Relaxed structures from a DFT study of Si on Ge's site in GeO2 (P42/mnm); neutral

They can include metastable forms, forms that only their symmetry keeps from distorting, and reference structures, such as a clean host or a free molecule. Many lattices were held, and may come from another functional.

A supercell with the defect (23 Ge, 48 O and 1 Si atoms), relaxed in r2SCAN:
72
Lattice="-8.8416 0 0 0 -8.8416 0 -4.4208 -4.4208 8.6625" pbc="T T T"
O -7.535 -7.536 0
O -3.08 -7.483 0
O -5.788 -5.788 0
O -1.358 -5.761 0
Ge -4.421 -4.421 0
Ge 0 -4.421 0
O -7.483 -3.081 0
O -3.053 -3.053 0
O -5.761 -1.358 0
O -1.306 -1.306 0
Ge -4.421 0 0
Si 0 0 0
O -5.285 -7.988 1.442
O -0.832 -8.009 1.362
Ge -6.649 -6.649 1.435
Ge -2.198 -6.643 1.435
O -7.987 -5.286 1.442
O -3.561 -5.281 1.445
O -5.281 -3.561 1.445
O -0.854 -3.556 1.442
Ge -6.643 -2.198 1.435
Ge -2.192 -2.193 1.435
O -3.556 -0.854 1.442
O -8.009 -0.832 1.362
O -10.186 -10.186 2.884
O -5.784 -10.185 2.881
Ge -8.841 -8.842 2.856
Ge -4.421 -8.842 2.885
O -7.497 -7.497 2.884
O -3.057 -7.498 2.881
O -10.185 -5.785 2.881
O -5.778 -5.779 2.884
Ge -8.841 -4.421 2.885
Ge -4.421 -4.421 2.892
O -7.498 -3.057 2.881
O -3.063 -3.063 2.884
O -7.983 -9.7 4.321
O -3.562 -9.699 4.331
O -9.7 -7.983 4.321
O -5.278 -7.983 4.331
Ge -6.631 -6.631 4.331
Ge -2.21 -6.631 4.331
O -7.984 -5.279 4.331
O -3.562 -5.28 4.342
O -9.7 -3.563 4.331
O -5.279 -3.562 4.342
Ge -6.631 -2.21 4.331
Ge -2.21 -2.21 4.331
O -10.199 -10.2 5.779
O -5.764 -10.205 5.782
Ge -8.841 -8.842 5.771
Ge -4.421 -8.842 5.778
O -7.483 -7.484 5.779
O -3.077 -7.478 5.782
O -10.205 -5.764 5.782
O -5.765 -5.765 5.779
Ge -8.841 -4.421 5.778
Ge -4.421 -4.421 5.807
O -7.478 -3.077 5.782
O -3.076 -3.076 5.779
O -9.706 -12.409 7.221
Ge -11.069 -11.07 7.228
Ge -6.619 -11.064 7.228
O -12.408 -9.706 7.221
O -7.981 -9.702 7.218
O -9.701 -7.982 7.218
O -5.275 -7.977 7.221
Ge -11.064 -6.619 7.228
Ge -6.613 -6.614 7.228
O -7.977 -5.275 7.221
O -5.253 -12.43 7.301
O -12.43 -5.253 7.301

A supercell with the defect (63 Ge, 128 O and 1 Si atoms), relaxed in r2SCAN:
192
Lattice="-8.8416 -8.8416 0 8.8416 -8.8416 0 0 -8.8416 11.55" pbc="T T T"
O -1.357 -14.603 0
Ge -0.001 -13.26 0
O -3.068 -11.909 0
O 1.351 -11.91 0
O -5.761 -10.199 0
O -1.351 -10.192 0
O 3.068 -10.193 0
Ge -4.418 -8.842 0
Ge 0 -8.842 0
Ge 4.418 -8.841 0
O -7.535 -7.535 0
O -3.068 -7.491 0
O 1.351 -7.491 0
O 5.761 -7.485 0
O -5.786 -5.786 0
O -1.351 -5.773 0
O 3.068 -5.774 0
Ge -4.421 -4.421 0
Ge 0.001 -4.423 0
Ge 4.421 -4.421 0
O -3.055 -3.055 0
O 1.357 -3.081 0
O -1.307 -1.307 0
Si 0 0 0
O -0.832 -16.851 1.359
Ge -2.198 -15.485 1.433
Ge 2.193 -15.49 1.433
O -3.559 -14.124 1.444
O 0.856 -14.125 1.439
O -5.282 -12.401 1.444
O -0.857 -12.401 1.445
O 3.563 -12.404 1.44
Ge -2.21 -11.052 1.445
Ge 2.209 -11.051 1.444
Ge -6.643 -11.039 1.433
Ge 6.648 -11.035 1.433
O -8.01 -9.673 1.359
O -3.56 -9.699 1.445
O 0.858 -9.7 1.446
O 5.283 -9.698 1.439
O -5.283 -7.985 1.439
O -0.858 -7.983 1.446
O 3.56 -7.985 1.445
Ge -2.209 -6.632 1.444
Ge 2.21 -6.632 1.445
O -3.562 -5.279 1.44
O 0.857 -5.282 1.445
O -0.856 -3.559 1.439
Ge 0 -17.683 2.85
O -3.054 -16.343 2.877
O 1.346 -16.338 2.88
O -1.34 -14.629 2.877
O 3.064 -14.618 2.879
Ge -4.421 -13.262 2.881
Ge 0.002 -13.264 2.885
Ge 4.421 -13.262 2.886
O -7.502 -11.896 2.877
O -3.068 -11.91 2.888
O 1.353 -11.912 2.888
O 5.777 -11.906 2.879
O -5.788 -10.181 2.877
O -1.351 -10.192 2.891
O 3.07 -10.194 2.888
O 7.496 -10.187 2.88
Ge -4.423 -8.84 2.885
Ge 0 -8.842 2.894
Ge 4.423 -8.843 2.885
O -3.07 -7.489 2.888
O 1.351 -7.491 2.89
O -1.353 -5.771 2.888
O 3.068 -5.773 2.888
Ge -0.002 -4.419 2.885
O 0.857 -18.54 4.312
O -0.857 -16.826 4.312
O 3.561 -16.823 4.33
Ge -2.207 -15.476 4.325
Ge 2.212 -15.471 4.326
O -3.56 -14.123 4.326
O 0.86 -14.122 4.33
O 5.279 -14.121 4.331
O -5.281 -12.402 4.326
O -0.86 -12.407 4.33
O 3.562 -12.404 4.331
O 7.982 -12.403 4.33
Ge -2.21 -11.052 4.333
Ge 2.21 -11.051 4.334
Ge 6.63 -11.053 4.326
Ge -6.634 -11.049 4.325
O -3.566 -9.702 4.33
O 0.858 -9.7 4.339
O 5.28 -9.702 4.33
O -0.858 -7.983 4.339
O 3.566 -7.981 4.33
Ge -2.21 -6.632 4.334
Ge 2.21 -6.631 4.333
O 0.86 -5.276 4.33
O -1.352 -19.035 5.77
Ge 0 -17.683 5.759
O -3.068 -16.333 5.771
O 1.352 -16.331 5.77
O -5.772 -14.613 5.776
O -1.35 -14.615 5.771
O 3.07 -14.613 5.775
Ge -4.421 -13.262 5.772
Ge 0 -13.262 5.775
Ge 4.421 -13.262 5.778
O -7.491 -11.909 5.771
O -3.07 -11.911 5.776
O 1.35 -11.909 5.779
O 5.772 -11.911 5.774
O -5.774 -10.192 5.771
O -1.352 -10.194 5.78
O 3.068 -10.192 5.779
Ge -4.421 -8.842 5.775
Ge 0 -8.842 5.791
Ge 4.421 -8.842 5.775
O -3.068 -7.492 5.779
O 1.352 -7.49 5.78
O -1.35 -5.774 5.779
Ge 0 -4.421 5.775
O -0.86 -21.249 7.22
Ge -2.21 -19.894 7.217
Ge 2.21 -19.893 7.216
O -3.566 -18.543 7.22
O 0.858 -18.542 7.211
O -5.28 -16.823 7.22
O -0.858 -16.825 7.211
O 3.566 -16.823 7.22
Ge -6.63 -15.471 7.224
Ge -2.21 -15.473 7.216
Ge 2.21 -15.473 7.217
Ge 6.634 -15.476 7.225
O -7.982 -14.122 7.22
O -3.562 -14.121 7.219
O 0.86 -14.117 7.22
O 5.281 -14.123 7.224
O -5.279 -12.404 7.219
O -0.86 -12.403 7.22
O 3.56 -12.402 7.223
Ge -2.212 -11.054 7.224
Ge 2.207 -11.049 7.225
O -3.561 -9.702 7.22
O 0.857 -9.699 7.238
O -0.857 -7.985 7.238
Ge 0.002 -22.106 8.665
O -3.068 -20.752 8.662
O 1.353 -20.753 8.662
O -1.351 -19.034 8.66
O 3.07 -19.036 8.662
Ge -4.422 -17.681 8.665
Ge 0 -17.683 8.656
Ge 4.423 -17.685 8.665
O -7.496 -16.338 8.67
O -3.07 -16.331 8.662
O 1.351 -16.333 8.659
O 5.788 -16.343 8.673
O -5.777 -14.619 8.671
O -1.353 -14.613 8.662
O 3.068 -14.615 8.662
O 7.502 -14.629 8.673
Ge -4.421 -13.262 8.664
Ge -0.002 -13.261 8.665
Ge 4.421 -13.262 8.669
O -3.064 -11.906 8.671
O 1.34 -11.896 8.673
O -1.346 -10.187 8.67
O 3.054 -10.181 8.673
Ge 0 -8.842 8.7
O 0.856 -22.966 10.111
O -0.857 -21.243 10.105
O 3.563 -21.246 10.11
Ge -2.21 -19.893 10.105
Ge 2.209 -19.892 10.106
O -3.56 -18.54 10.105
O 0.858 -18.542 10.104
O 5.283 -18.54 10.111
O -5.283 -16.827 10.111
O -0.858 -16.825 10.104
O 3.56 -16.826 10.105
Ge -6.649 -15.49 10.117
Ge -2.209 -15.474 10.106
Ge 2.21 -15.473 10.105
Ge 6.643 -15.485 10.117
O -3.563 -14.121 10.11
O 0.857 -14.124 10.105
O 5.282 -14.124 10.106
O -0.856 -12.4 10.11
O 3.559 -12.401 10.106
Ge -2.193 -11.035 10.117
Ge 2.198 -11.04 10.117
O 8.01 -16.851 10.191
O 0.832 -9.673 10.191

A supercell with the defect (23 Ge, 48 O and 1 Si atoms), relaxed in HSE06:
72
Lattice="-8.834 0 0 0 -8.834 0 -4.417 -4.417 8.6365" pbc="T T T"
O -7.528 -7.528 0
O -3.077 -7.476 0
O -5.786 -5.786 0
O -1.358 -5.757 0
Ge -4.417 -4.417 0
Ge 0 -4.417 0
O -7.476 -3.077 0
O -3.048 -3.048 0
O -5.757 -1.358 0
O -1.306 -1.306 0
Ge -4.417 0 0
Si 0 0 0
O -5.28 -7.982 1.438
O -0.83 -8.004 1.358
Ge -6.644 -6.644 1.431
Ge -2.197 -6.638 1.43
O -7.982 -5.28 1.438
O -3.559 -5.275 1.44
O -5.275 -3.559 1.44
O -0.852 -3.554 1.438
Ge -6.638 -2.197 1.43
Ge -2.19 -2.19 1.431
O -3.554 -0.852 1.438
O -8.003 -0.83 1.358
Ge -8.834 -8.834 2.846
O -10.178 -10.179 2.875
O -5.781 -10.178 2.872
Ge -4.417 -8.834 2.876
O -7.489 -7.49 2.875
O -3.053 -7.49 2.872
O -10.178 -5.781 2.872
O -5.775 -5.775 2.876
Ge -8.834 -4.417 2.876
Ge -4.417 -4.417 2.883
O -7.49 -3.053 2.872
O -3.059 -3.059 2.876
O -7.978 -9.69 4.307
O -3.561 -9.69 4.318
O -9.691 -7.977 4.307
O -5.273 -7.978 4.318
Ge -6.626 -6.626 4.318
Ge -2.209 -6.626 4.318
O -7.978 -5.273 4.318
O -3.56 -5.274 4.329
O -9.69 -3.561 4.318
O -5.273 -3.561 4.33
Ge -6.626 -2.209 4.318
Ge -2.209 -2.209 4.318
O -10.192 -10.192 5.761
O -5.761 -10.198 5.765
Ge -8.834 -8.834 5.753
Ge -4.417 -8.834 5.76
O -7.476 -7.476 5.761
O -3.073 -7.47 5.765
O -10.198 -5.761 5.765
O -5.762 -5.761 5.761
Ge -8.834 -4.417 5.76
Ge -4.417 -4.417 5.79
O -7.47 -3.073 5.765
O -3.073 -3.072 5.761
O -9.697 -12.399 7.199
Ge -11.061 -11.061 7.206
Ge -6.613 -11.054 7.206
O -12.399 -9.697 7.199
O -7.976 -9.692 7.196
O -9.692 -7.976 7.197
O -5.269 -7.971 7.199
Ge -11.054 -6.613 7.206
Ge -6.607 -6.607 7.206
O -7.971 -5.269 7.199
O -5.248 -12.42 7.279
O -12.421 -5.247 7.279

A supercell with the defect (23 Ge, 48 O and 1 Si atoms), relaxed in PBEsol:
72
Lattice="-8.8986 0 0 0 -8.8986 0 -4.4493 -4.4493 8.7285" pbc="T T T"
O -7.587 -7.587 0
O -3.101 -7.528 0
O -5.829 -5.829 0
O -1.37 -5.798 0
Ge -4.449 -4.449 0
Ge 0 -4.449 0
O -7.528 -3.101 0
O -3.07 -3.07 0
O -5.798 -1.37 0
O -1.312 -1.312 0
Ge -4.449 0 0
Si 0 0 0
O -0.835 -8.064 1.366
Ge -6.694 -6.694 1.445
Ge -2.211 -6.687 1.445
Ge -6.687 -2.211 1.446
Ge -2.205 -2.205 1.445
O -8.064 -0.835 1.367
O -5.319 -8.041 1.453
O -8.041 -5.319 1.453
O -3.585 -5.314 1.456
O -5.314 -3.585 1.455
O -0.857 -3.58 1.453
O -3.579 -0.857 1.453
O -10.253 -10.253 2.906
O -5.824 -10.251 2.902
Ge -8.898 -8.899 2.875
Ge -4.449 -8.899 2.907
O -7.545 -7.545 2.906
O -3.074 -7.546 2.902
O -10.251 -5.825 2.902
O -5.818 -5.819 2.905
Ge -8.899 -4.449 2.907
Ge -4.449 -4.449 2.914
O -7.546 -3.074 2.902
O -3.08 -3.08 2.905
O -8.036 -9.761 4.353
O -3.587 -9.76 4.364
O -9.761 -8.036 4.353
O -5.311 -8.036 4.364
Ge -6.674 -6.674 4.364
Ge -2.225 -6.674 4.364
O -8.037 -5.312 4.364
O -3.587 -5.312 4.376
O -9.761 -3.588 4.364
O -5.312 -3.587 4.376
Ge -6.674 -2.225 4.364
Ge -2.225 -2.225 4.364
O -10.268 -10.268 5.823
O -5.802 -10.274 5.826
Ge -8.899 -8.899 5.815
Ge -4.449 -8.899 5.822
O -7.529 -7.529 5.823
O -3.097 -7.523 5.826
O -10.274 -5.802 5.826
O -5.803 -5.803 5.823
Ge -8.899 -4.449 5.822
O -7.524 -3.097 5.826
O -3.095 -3.095 5.823
Ge -4.449 -4.449 5.853
O -9.769 -12.491 7.276
Ge -11.143 -11.143 7.284
Ge -6.661 -11.137 7.283
O -12.491 -9.768 7.276
O -8.034 -9.763 7.273
O -9.763 -8.034 7.273
O -5.307 -8.029 7.276
Ge -11.137 -6.661 7.283
Ge -6.654 -6.654 7.283
O -8.029 -5.307 7.276
O -5.284 -12.513 7.362
O -12.513 -5.284 7.362
